Relaxed structures: Ga4TeSe3

Sheets with different numbers of (001) layers were taken from layered Ga4TeSe3, stacked as in the bulk. Indices refer to the conventional cell of the ordered crystal (P2/m). On the hexagonal axes of the simpler crystal in which Se and Te aren't told apart, (001) is of the type {0001}. Each sheet stands free in vacuum, and its atoms and in-plane lattice relaxed.

Ga4TeSe3 (P2/m), relaxed in PBE+D3(BJ) (GPAW):
{"group": "P2/m", "cell": {"a": 6.657, "b": 3.863, "c": 16.18, "beta": 90.82}, "sites": [["Ga", "2m", 0.3404, 0, 0.1678], ["Ga", "2m", 0.3505, 0, 0.3191], ["Ga", "2n", 0.1596, 0.5, 0.6799], ["Ga", "2n", 0.1614, 0.5, 0.8315], ["Se", "2m", 0.3195, 0, 0.6089], ["Se", "2m", 0.3285, 0, 0.9033], ["Se", "2n", 0.1702, 0.5, 0.0975], ["Te", "2n", 0.1837, 0.5, 0.4051]]}

A sheet of Ga4TeSe3 (P2/m), 1 layer, relaxed in PBE+D3(BJ) (GPAW):
8
Lattice="3.8605 0 0 0 6.6587 0 0 0 17.9777" pbc="T T F"
Se 1.93 1.109 6.498
Se 0 4.442 6.486
Ga 0 2.223 7.646
Ga 1.93 5.543 7.647
Ga 0 2.256 10.096
Ga 1.93 5.518 10.102
Se 0 4.441 11.254
Te 1.93 1.118 11.489

A sheet of Ga4TeSe3 (P2/m), 2 layers, relaxed in PBE+D3(BJ) (GPAW):
16
Lattice="3.861 0 0 0 6.6553 0 0 0 26.026" pbc="T T F"
Se 1.93 1.106 6.486
Se 0 4.441 6.474
Ga 0 2.222 7.63
Ga 1.93 5.538 7.639
Ga 0 2.253 10.079
Ga 1.93 5.516 10.094
Se 0 4.434 11.244
Te 1.93 1.124 11.473
Te 1.93 5.288 14.553
Se 0 1.978 14.782
Ga 1.93 0.896 15.932
Ga 0 4.158 15.947
Ga 1.93 0.874 18.387
Ga 0 4.19 18.396
Se 1.93 5.306 19.54
Se 0 1.97 19.552
